Orthorhombic YScAlN3 from first principles

The starting structure is that of ScN (Fm-3m), with 1/3 of the Sc replaced by Y and 1/3 of the Sc replaced by Al in one ordered arrangement.

PBEsol: plane-wave DFT (VASP), gave the structure
mBJ: DFT with a model potential (VASP), at the PBEsol geometry
PET-OMAD-S: machine-learned potential, relaxed for itself

Computing times, on virtual CPUs of a shared server
Method | k-points | One run
PBEsol (VASP) | 9×9×9 | 2.2 min on 1 CPU
mBJ (VASP) | 9×9×9 | 20 min on 1 CPU
PET-OMAD-S | n/a | under 1 s on 1 CPU
One run is the wall time to compute the 6-atom cell from scratch, at fixed geometry with those k-points, plus any analysis of its bands, orbitals and charges, which differs between methods.

A machine-learned potential finds that this structure, once disturbed, distorts and gains at least 15 meV per atom.

Property | Method and value
Band gap (eV) | PBEsol gives 0.46, mBJ gives 1.50
Formation energy (eV/atom) | PBEsol gives −1.583, PET-OMAD-S gives −1.586
Volume per atom (Å³) | PBEsol gives 11.45, PET-OMAD-S gives 11.39
Harmonic-mean hole mass (m_e) | PBEsol gives 0.41, mBJ gives 0.49

In PBEsol the gap is indirect; the valence edge is mainly N p; the conduction edge is mainly Y d and Sc d.

At 0 K, PET-OMAD-S finds it unstable, with imaginary vibration at the zone centre (down to 213i cm⁻¹).

{"space_group": "Imm2 (No. 44)", "abc_angstrom": [3.142, 4.63, 9.442], "angles": [90, 90, 90], "sites": [["N", "2b", 0.5, 0, 0.1767], ["N", "2b", 0.5, 0, 0.4796], ["N", "2b", 0, 0.5, 0.3437], ["Al", "2a", 0, 0, 0.3352], ["Sc", "2a", 0, 0, 0.9986], ["Y", "2a", 0, 0, 0.6662]]}

Y has 6 N at 2.30 to 2.36 Å; Sc has 6 N at 2.15 to 2.32 Å; Al has 6 N at 2.08 to 2.32 Å.